Relaxed structures from a DFT study of H on P's site in AlP (F-43m)

They can include metastable forms and reference structures, such as a clean host or a free molecule. Learned potentials proposed many of the starting structures, and made any amorphous part.

A periodic cell (Al27HP26, charge -2, atomic moments summing to 0.4 μB), relaxed in HSE06:
54
Lattice="-8.2175 0 8.2175 0 8.2175 8.2175 -8.2175 8.2175 0" pbc="T T T"
Al -5.617 8.223 2.636
Al -5.475 2.75 2.741
Al -8.228 5.494 2.752
Al -10.891 8.279 2.753
P -9.439 9.711 3.966
P -4.094 4.107 4.116
P -6.857 6.849 4.133
Al -8.235 8.276 5.425
Al -8.223 2.765 5.524
Al -10.954 5.519 5.479
Al -5.475 5.476 5.482
Al -13.678 8.276 5.533
Al -10.958 10.899 5.481
P -9.608 6.937 6.837
P -4.108 6.875 6.843
P -6.837 9.62 6.823
P -9.599 12.326 6.839
P -6.849 4.151 6.866
P -12.48 9.71 6.998
Al -10.892 2.763 8.215
Al -13.677 5.495 8.206
Al -8.238 5.521 8.198
Al -2.744 5.484 8.218
Al -11.02 8.275 8.206
Al -5.475 8.252 8.219
Al -8.216 10.968 8.214
Al -16.289 8.229 8.323
Al -5.887 2.787 8.587
P -9.541 4.136 9.6
P -12.314 6.855 9.594
P -6.845 6.884 9.585
H -15.053 8.22 9.585
P -9.613 9.624 9.593
P -4.078 9.624 9.578
P -12.363 12.362 9.575
P -6.845 12.35 9.586
P -9.589 15.08 9.585
Al -16.018 10.986 10.578
Al -10.941 5.475 10.955
Al -5.452 5.526 10.978
Al -8.215 8.252 10.952
Al -11.012 10.983 10.957
P -9.583 6.874 12.326
P -12.377 9.558 12.274
P -6.856 9.621 12.349
P -9.608 12.329 12.338
P -15.058 12.364 12.298
P -12.301 15.157 12.34
Al -13.687 10.982 13.648
Al -8.216 5.473 13.685
Al -10.955 8.263 13.692
P -15.054 15.064 15.039
P -9.531 9.553 15.113
P -12.301 12.328 15.053

A periodic cell (Al27HP26, charge +2), relaxed in DD-RSH-CAM:
54
Lattice="-8.2175 0 8.2175 0 8.2175 8.2175 -8.2175 8.2175 0" pbc="T T T"
Al -2.76 2.743 0.016
Al -2.73 0.033 2.741
Al -5.466 2.717 2.75
Al -2.698 5.432 2.766
Al -5.151 7.882 3.066
P -9.503 9.611 4.042
P -4.101 4.09 4.116
P -6.863 6.802 4.144
Al -5.477 0.033 5.488
Al -8.2 2.744 5.458
Al -5.449 5.43 5.522
Al -10.949 5.507 5.485
Al -8.201 8.249 5.485
Al -2.731 8.197 5.485
Al -10.95 10.951 5.489
Al -5.481 10.959 5.514
Al -8.229 13.65 5.454
P -9.599 6.904 6.835
P -6.891 4.125 6.867
P -4.101 6.846 6.859
P -12.396 9.61 6.934
P -6.832 9.586 6.857
P -9.576 12.306 6.858
Al -0.306 7.891 7.911
Al -8.228 5.548 8.206
Al -10.949 8.25 8.232
Al -5.471 8.218 8.229
Al -8.21 10.934 8.225
Al -10.979 13.649 8.205
Al -5.487 13.641 8.241
Al -5.537 2.854 8.29
P -9.568 4.124 9.542
P -12.293 6.804 9.568
P -6.839 6.865 9.595
P -9.577 9.587 9.603
P -4.1 9.588 9.587
H -15.053 10.421 9.586
P -12.329 12.342 9.646
P -6.839 12.291 9.596
P -9.603 15.024 9.622
Al -8.151 2.856 10.904
Al -8.192 13.641 10.95
Al -5.451 5.547 10.984
Al -8.205 8.218 10.962
Al -10.92 10.96 10.954
P -9.576 6.846 12.331
P -12.304 9.618 12.347
P -6.847 9.588 12.333
P -15.008 12.341 12.323
P -9.588 12.34 12.342
P -12.3 15.122 12.353
P -15.032 15.023 15.047
P -9.596 9.619 15.056
P -12.311 12.34 15.062

A periodic cell (Al27HP26, charge +1, atomic moments summing to 0.3 μB), relaxed in DD-RSH-CAM:
54
Lattice="-8.2175 0 8.2175 0 8.2175 8.2175 -8.2175 8.2175 0" pbc="T T T"
Al -5.5 5.503 0.008
Al -8.129 10.844 2.772
Al -5.536 8.287 2.887
P -4.114 4.101 4.068
P -6.892 6.833 4.119
P -9.572 9.524 4.083
Al -2.718 2.746 5.416
Al -5.466 5.482 5.433
Al -2.747 8.188 5.446
Al -8.237 8.184 5.517
Al -5.46 10.965 5.515
P -6.906 4.137 6.766
P -4.115 6.837 6.824
P -12.321 9.551 6.78
P -6.851 9.578 6.837
P -9.585 12.309 6.817
P -9.625 6.832 6.871
Al -5.365 2.893 7.965
Al -8.234 5.465 8.22
Al -2.736 5.464 8.17
Al -10.983 8.218 8.232
Al -5.48 8.206 8.197
Al -8.218 10.945 8.197
P -9.528 4.036 9.598
P -6.852 6.839 9.56
P -12.416 6.93 9.611
P -9.595 9.587 9.565
P -4.111 9.581 9.559
P -12.346 12.3 9.563
P -6.859 12.327 9.563
P -9.58 15.075 9.553
H -14.93 9.509 10.576
Al -10.966 5.476 10.928
Al -5.491 5.472 10.927
Al -8.226 8.205 10.921
Al -2.756 8.202 10.919
Al -10.956 10.939 10.938
Al -5.484 10.949 10.916
Al -8.222 13.689 10.924
P -9.589 6.838 12.291
P -6.86 9.587 12.277
P -15.03 12.293 12.305
P -9.614 12.347 12.286
P -12.33 15.05 12.292
P -12.308 9.618 12.357
Al -8.234 5.448 13.647
Al -5.503 8.203 13.627
Al -8.242 10.949 13.616
Al -10.972 13.694 13.687
P -9.631 9.619 14.99
P -15.069 15.059 15.017
P -12.327 12.357 15.092
Al -8.335 8.174 16.258
Al -10.955 10.957 16.429

A periodic cell (Al27HP26), relaxed in DD-RSH-CAM:
54
Lattice="-8.2175 0 8.2175 0 8.2175 8.2175 -8.2175 8.2175 0" pbc="T T T"
Al -5.483 8.252 2.986
P -9.549 9.539 4.035
P -4.106 4.096 4.063
P -6.871 6.783 4.155
Al -2.724 2.729 5.417
Al -5.457 5.435 5.473
Al -8.24 8.184 5.485
Al -2.689 8.179 5.497
P -6.912 4.117 6.776
P -4.102 6.826 6.837
P -9.648 6.851 6.849
P -12.376 9.578 6.793
P -6.856 9.579 6.822
P -9.587 12.312 6.807
Al -5.706 2.627 8.122
Al -8.108 0.256 8.179
Al -10.956 2.765 8.19
Al -13.731 5.537 8.209
Al -8.258 5.465 8.19
Al -11.018 8.235 8.21
Al -5.484 8.205 8.189
Al -8.224 10.948 8.189
Al -10.953 13.668 8.198
P -6.863 6.834 9.543
P -4.11 9.589 9.542
P -12.429 12.225 9.498
P -9.518 15.144 9.496
P -9.54 4.053 9.591
P -12.42 6.938 9.624
P -9.609 9.588 9.553
P -6.861 12.338 9.551
H -14.806 9.465 10.849
Al -16.27 10.763 10.838
Al -5.491 5.435 10.894
Al -10.963 5.477 10.915
Al -8.229 8.208 10.91
Al -2.731 8.196 10.888
Al -10.996 10.95 10.911
Al -5.487 10.952 10.907
Al -8.231 13.723 10.899
P -9.634 12.364 12.243
P -12.34 15.05 12.244
P -9.582 6.831 12.289
P -6.868 9.593 12.27
P -15.052 12.268 12.263
P -12.242 9.605 12.415
Al -8.211 5.455 13.649
Al -5.492 8.195 13.619
Al -8.266 10.981 13.598
Al -13.681 10.968 13.706
Al -10.987 13.706 13.657
P -9.6 9.635 15.008
P -15.092 15.114 15.033
P -12.345 12.377 15.074

A periodic cell (Al27HP26, charge -1, atomic moments summing to 0.3 μB), relaxed in DD-RSH-CAM:
54
Lattice="-8.2175 0 8.2175 0 8.2175 8.2175 -8.2175 8.2175 0" pbc="T T T"
Al -8.097 8.192 0.111
Al -5.596 8.204 2.626
Al -5.472 2.753 2.739
Al -10.898 8.268 2.739
Al -8.235 5.475 2.759
P -9.45 9.689 3.973
P -4.099 4.118 4.115
P -6.851 6.835 4.121
Al -8.216 8.266 5.423
Al -8.222 2.756 5.536
Al -10.953 5.513 5.479
Al -5.476 5.485 5.496
Al -13.694 8.267 5.532
Al -10.953 10.945 5.477
P -9.611 6.944 6.823
P -4.103 6.878 6.843
P -6.84 9.624 6.822
P -9.592 12.337 6.838
P -6.854 4.154 6.886
P -12.458 9.689 6.979
Al -10.895 2.758 8.211
Al -13.67 5.475 8.2
Al -2.76 5.481 8.216
Al -8.245 5.555 8.187
Al -11.01 8.268 8.216
Al -5.471 8.257 8.211
Al -8.219 10.969 8.214
Al -5.799 2.753 8.528
P -9.541 4.151 9.579
P -12.312 6.841 9.583
P -6.845 6.895 9.586
H -15.067 8.361 9.584
P -9.611 9.622 9.594
P -4.081 9.622 9.58
P -6.847 12.344 9.585
P -12.37 12.366 9.597
P -9.599 15.053 9.591
Al -7.893 2.753 10.638
Al -10.936 5.484 10.955
Al -5.443 5.558 10.989
Al -8.219 8.257 10.961
Al -11.01 10.975 10.966
P -9.59 6.879 12.327
P -12.38 9.544 12.268
P -6.851 9.624 12.349
P -9.604 12.317 12.348
P -15.05 12.368 12.284
P -12.295 15.164 12.353
Al -13.681 10.974 13.64
Al -8.216 5.483 13.671
Al -10.952 8.271 13.697
P -12.301 12.318 15.046
P -15.056 15.048 15.049
P -9.522 9.544 15.128

A periodic cell (Al27HP26, charge -2), relaxed in DD-RSH-CAM:
54
Lattice="-8.2175 0 8.2175 0 8.2175 8.2175 -8.2175 8.2175 0" pbc="T T T"
Al -5.467 2.769 2.73
Al -8.24 5.54 2.728
Al -10.884 8.249 2.713
Al -5.744 8.437 2.71
P -9.471 9.64 4.02
P -4.087 4.131 4.104
P -6.858 6.853 4.138
Al -8.244 2.782 5.474
Al -10.952 5.512 5.482
Al -5.479 5.498 5.478
Al -13.682 8.233 5.484
Al -8.229 8.23 5.473
Al -10.957 10.941 5.474
P -6.872 4.161 6.833
P -4.101 6.87 6.845
P -6.845 9.626 6.844
P -9.605 12.344 6.844
P -9.62 6.907 6.876
P -12.442 9.643 6.938
Al -10.855 2.773 8.236
Al -13.666 5.544 8.234
Al -8.242 5.499 8.219
Al -2.777 5.474 8.248
Al -11.031 8.247 8.248
Al -5.465 8.252 8.213
Al -16.199 8.383 8.244
Al -8.224 10.985 8.222
Al -5.965 2.584 8.395
P -12.453 12.282 9.533
P -9.555 15.125 9.516
P -6.844 6.889 9.586
H -15.07 8.279 9.559
P -9.615 9.627 9.594
P -4.077 9.626 9.578
P -6.847 12.369 9.585
P -9.444 4.058 9.657
P -12.374 6.926 9.667
Al -15.918 10.761 10.777
Al -10.921 5.481 10.912
Al -8.226 8.251 10.957
Al -11.043 10.987 10.951
Al -13.665 13.724 10.96
P -9.592 6.867 12.322
P -12.348 9.581 12.34
P -6.845 9.624 12.325
P -15.027 12.367 12.331
P -9.619 12.356 12.292
P -12.287 15.126 12.306
Al -8.213 5.485 13.677
Al -10.948 8.263 13.698
Al -13.652 11.001 13.703
P -15.053 15.058 15.023
P -9.545 9.582 15.064
P -12.283 12.357 15.109

A periodic cell (Al27HP26, charge -4), relaxed in DD-RSH-CAM:
54
Lattice="-8.2175 0 8.2175 0 8.2175 8.2175 -8.2175 8.2175 0" pbc="T T T"
H -6.85 7.868 1.368
Al -8.029 10.524 2.559
Al -5.479 2.808 2.736
Al -8.23 5.625 2.753
Al -10.948 8.207 2.754
P -4.107 4.193 4.107
P -6.804 6.971 4.084
P -9.621 9.604 4.145
Al -8.229 2.77 5.532
Al -2.738 2.784 5.475
Al -10.951 5.477 5.48
Al -5.559 5.528 5.486
Al -13.679 8.208 5.486
Al -8.226 8.206 5.468
P -4.104 6.877 6.837
P -12.286 9.605 6.809
P -6.855 9.631 6.844
P -9.587 12.41 6.845
P -6.773 4.039 6.913
P -9.556 6.824 6.874
Al -10.901 2.771 8.203
Al -8.199 5.394 8.23
Al -13.678 5.625 8.202
Al -10.962 8.206 8.204
Al -5.473 8.246 8.211
Al -8.213 11.026 8.217
Al -10.969 13.747 8.291
Al -13.872 10.522 8.401
Al -16.077 8.784 8.567
P -12.389 12.266 9.52
P -9.57 15.185 9.547
P -6.845 6.856 9.586
P -12.345 6.97 9.626
P -9.586 9.632 9.577
P -4.106 9.629 9.596
P -6.846 12.427 9.585
P -9.517 4.042 9.658
Al -14.051 8.789 10.595
Al -10.944 5.528 10.875
Al -13.706 13.618 10.946
Al -8.22 8.245 10.959
Al -11.002 10.993 10.976
P -9.593 6.878 12.33
P -12.355 9.585 12.293
P -6.837 9.628 12.326
P -15.129 12.265 12.263
P -9.56 12.361 12.308
P -12.348 15.041 12.304
Al -13.672 10.992 13.646
Al -10.955 8.309 13.694
Al -16.357 13.748 13.683
P -9.549 9.578 15.101
P -12.342 12.362 15.089
P -15.103 15.188 15.082

A periodic cell (Al27HP26, charge -3, atomic moments summing to 0.4 μB), relaxed in DD-RSH-CAM:
54
Lattice="-8.2175 0 8.2175 0 8.2175 8.2175 -8.2175 8.2175 0" pbc="T T T"
H -6.847 7.942 1.365
Al -5.474 2.799 2.73
Al -8.239 5.6 2.734
Al -10.919 8.228 2.731
P -4.094 4.172 4.1
P -6.836 6.928 4.112
P -9.571 9.615 4.112
Al -8.24 2.783 5.49
Al -2.739 2.765 5.476
Al -10.951 5.493 5.48
Al -5.514 5.523 5.476
Al -13.673 8.22 5.466
Al -8.233 8.217 5.488
P -4.103 6.879 6.843
P -12.339 9.614 6.844
P -6.818 4.099 6.86
P -9.586 6.852 6.885
P -6.851 9.633 6.851
P -9.599 12.388 6.852
Al -10.873 2.771 8.223
Al -8.212 5.433 8.228
Al -13.666 5.6 8.225
Al -10.991 8.225 8.227
Al -5.471 8.251 8.216
Al -8.217 11.017 8.223
Al -2.771 5.508 8.278
Al -14.032 10.616 8.334
Al -16.089 8.6 8.375
P -12.441 12.255 9.515
P -9.556 15.178 9.519
P -6.845 6.869 9.586
P -9.598 9.634 9.582
P -4.094 9.632 9.589
P -6.846 12.414 9.585
P -9.463 4.03 9.666
P -12.359 6.964 9.656
Al -14.049 8.623 10.788
Al -16.086 10.614 10.849
Al -10.924 5.507 10.886
Al -13.693 13.658 10.948
Al -8.222 8.25 10.954
Al -11.029 10.991 10.956
P -9.593 6.878 12.324
P -12.359 9.592 12.317
P -6.84 9.631 12.318
P -15.083 12.322 12.314
P -9.593 12.365 12.287
P -12.318 15.071 12.293
Al -8.183 5.522 13.691
Al -10.955 8.289 13.693
Al -13.661 11.004 13.687
P -9.546 9.587 15.076
P -12.309 12.366 15.108
P -15.07 15.141 15.054

A periodic cell (Al27HP26, charge -2, atomic moments summing to 0.5 μB), relaxed in DD-RSH-CAM:
54
Lattice="-8.2175 0 8.2175 0 8.2175 8.2175 -8.2175 8.2175 0" pbc="T T T"
Al -5.617 8.212 2.636
Al -5.475 2.75 2.74
Al -8.229 5.492 2.753
Al -10.891 8.278 2.753
P -9.44 9.709 3.968
P -4.094 4.108 4.115
P -6.859 6.846 4.136
Al -8.235 8.275 5.425
Al -8.223 2.764 5.524
Al -10.954 5.519 5.479
Al -5.474 5.476 5.482
Al -13.678 8.275 5.532
Al -10.958 10.9 5.481
P -9.609 6.937 6.836
P -4.108 6.876 6.842
P -6.837 9.621 6.823
P -9.598 12.327 6.839
P -6.852 4.153 6.866
P -12.48 9.708 6.997
Al -10.892 2.763 8.215
Al -13.676 5.493 8.204
Al -8.239 5.525 8.196
Al -2.745 5.483 8.216
Al -11.02 8.274 8.207
Al -5.474 8.253 8.219
Al -8.216 10.969 8.214
Al -16.288 8.22 8.324
Al -5.885 2.793 8.585
P -9.539 4.137 9.597
P -12.311 6.851 9.592
P -6.846 6.885 9.585
H -15.052 8.239 9.585
P -9.613 9.624 9.592
P -4.078 9.624 9.578
P -12.363 12.364 9.578
P -6.845 12.35 9.586
P -9.592 15.076 9.587
Al -16.02 10.988 10.58
Al -10.939 5.474 10.956
Al -5.451 5.53 10.979
Al -8.216 8.252 10.953
Al -11.013 10.982 10.957
P -9.584 6.875 12.327
P -12.381 9.556 12.271
P -6.856 9.621 12.349
P -9.609 12.328 12.338
P -15.056 12.365 12.296
P -12.3 15.158 12.341
Al -13.686 10.982 13.648
Al -8.217 5.472 13.683
Al -10.955 8.266 13.693
P -15.052 15.061 15.036
P -9.528 9.552 15.116
P -12.3 12.327 15.053

A periodic cell (Al27HP26, charge +1, atomic moments summing to 0.3 μB), relaxed in r2SCAN:
54
Lattice="-8.2175 0 8.2175 0 8.2175 8.2175 -8.2175 8.2175 0" pbc="T T T"
Al -2.728 0.002 2.73
Al -2.738 5.439 2.753
Al -5.444 8.002 2.776
P -9.502 9.609 4.009
P -4.115 4.069 4.103
P -6.89 6.774 4.121
Al -5.467 5.436 5.481
Al -13.706 8.218 5.495
Al -8.221 8.22 5.455
Al -2.74 8.186 5.481
Al -10.959 10.925 5.47
Al -5.482 10.91 5.468
Al -8.24 13.654 5.467
P -6.902 4.121 6.836
P -4.112 6.821 6.845
P -9.626 6.883 6.813
P -6.849 9.56 6.838
P -9.593 12.285 6.841
P -12.423 9.614 6.93
Al -8.252 5.524 8.185
Al -10.986 8.221 8.215
Al -5.484 8.191 8.212
Al -8.226 10.911 8.21
Al -2.737 10.91 8.212
Al -10.968 13.65 8.198
Al -5.474 13.604 8.201
Al -8.249 16.223 8.191
Al -5.57 2.871 8.295
P -9.601 4.122 9.535
P -12.318 6.775 9.546
P -6.855 6.835 9.581
P -9.598 9.556 9.585
P -4.112 9.56 9.576
H -15.081 10.679 9.565
P -12.329 12.332 9.632
P -6.853 12.272 9.579
P -9.609 14.99 9.622
Al -8.136 2.867 10.858
Al -5.46 5.522 10.979
Al -8.224 8.19 10.953
Al -10.968 10.904 10.954
Al -5.483 10.912 10.954
Al -8.231 13.6 10.961
P -9.595 6.824 12.325
P -12.373 9.529 12.285
P -6.858 9.557 12.326
P -15.026 12.334 12.326
P -9.614 12.268 12.343
P -12.306 15.101 12.35
Al -8.223 10.906 13.7
Al -10.965 13.674 13.689
P -12.311 12.27 15.04
P -15.036 14.992 15.046
P -9.547 9.531 15.11

A periodic cell (Al27HP26, charge -1, atomic moments summing to 0.3 μB), relaxed in r2SCAN:
54
Lattice="-8.2175 0 8.2175 0 8.2175 8.2175 -8.2175 8.2175 0" pbc="T T T"
Al -5.599 8.319 2.723
Al -8.088 10.869 2.78
P -4.108 4.118 4.082
P -6.851 6.841 4.11
P -9.6 9.582 4.11
Al -2.766 2.745 5.478
Al -5.476 5.471 5.468
Al -8.226 8.196 5.475
P -6.872 4.096 6.8
P -9.6 6.828 6.842
P -4.099 6.846 6.841
P -12.375 9.556 6.813
P -6.853 9.594 6.833
P -9.598 12.341 6.841
Al -5.828 2.436 8.173
Al -10.907 2.741 8.193
Al -8.224 5.439 8.2
Al -13.676 5.521 8.192
Al -10.988 8.2 8.197
Al -5.476 8.217 8.197
Al -16.103 8.533 8.224
Al -8.222 10.964 8.204
Al -10.963 13.692 8.236
P -12.475 12.185 9.486
P -9.466 15.194 9.5
P -9.524 4.054 9.618
P -6.851 6.837 9.555
P -12.35 6.886 9.61
P -9.607 9.587 9.554
P -4.095 9.598 9.554
P -6.843 12.356 9.551
Al -5.487 5.42 10.902
Al -10.947 5.474 10.917
Al -8.223 8.213 10.919
Al -2.695 8.216 10.897
H -14.983 9.684 10.873
Al -11.023 10.944 10.909
Al -5.476 10.968 10.915
Al -8.221 13.745 10.908
P -9.619 12.344 12.235
P -12.304 15.037 12.225
P -9.594 6.857 12.301
P -12.327 9.572 12.334
P -6.849 9.596 12.276
P -15.057 12.365 12.365
Al -5.456 8.179 13.602
Al -8.254 10.979 13.625
Al -8.222 5.519 13.704
Al -10.936 8.229 13.695
Al -13.675 10.961 13.691
Al -10.957 13.692 13.652
P -9.546 9.592 15.039
P -15.038 15.108 15.026
P -12.303 12.339 15.062
